Computed properties of Bi4P4TeS3 (Pm)

This crystal was built from BiAsSe (Pnma) by replacing Se by Te, then replacing As by P, then replacing 75% of the Te by S in an ordered pattern.

The geometry is from PBEsol (VASP, 450 eV cutoff) under symmetry constraints. Single-point runs followed with the hybrid HSE06 (VASP) and r2SCAN (GPAW).

Computing times, on virtual CPUs of a shared Intel Xeon server
Method | k-points | One run
PBEsol (VASP) | 4×8×3 | not given
r2SCAN (GPAW) | 4×8×3 | 11 min on 8 CPUs
HSE06 (VASP) | 4×8×4 | not given
One run is the wall time to compute the 12-atom cell from scratch, at fixed geometry with those k-points, plus any analysis of its bands, orbitals and charges, which differs between methods. HSE06 (VASP) takes its exact exchange from every second k-point along each axis.

The formation energy's elemental references include orthorhombic P and the S8 molecule. HSE06 tends to make a metal's bands too wide and its moments too large, so a GGA is often nearer to measurement. The density of states is a broadened average over interpolated bands, and can be 20% or more from the value at the Fermi level itself.

The crystal is monoclinic (Pm). Its primitive cell in fractional coordinates:
a, b, c = 7.681, 3.729, 9.679 Å; α, β, γ = 90°, 89.82°, 90°
P 0.6039 0.25 0.9862
P 0.4242 0.75 0.9976
P 0.9133 0.75 0.5005
P 0.0917 0.25 0.5225
S 0.5953 0.25 0.3417
S 0.9098 0.75 0.8641
S 0.0957 0.25 0.1525
Te 0.4001 0.75 0.6235
Bi 0.6819 0.25 0.7071
Bi 0.3156 0.75 0.2655
Bi 0.8148 0.75 0.2278
Bi 0.1536 0.25 0.8111

Formation energy (eV/atom): PBEsol gives −0.058
Volume per atom (Å³): PBEsol gives 23.11
Density of states within 0.4 eV of E_F (states/eV per atom): PBEsol gives 0.14, HSE06 gives 0.05, r2SCAN gives 0.10

It has no band gap in PBEsol. It has none in HSE06 either. The machine-learned potential MACE-MPA-0 has no result, as it relaxes the crystal to another structure.

Its PBEsol energy of mixing from BiPTe and BiPS in the Pnma structure is +19 meV/atom.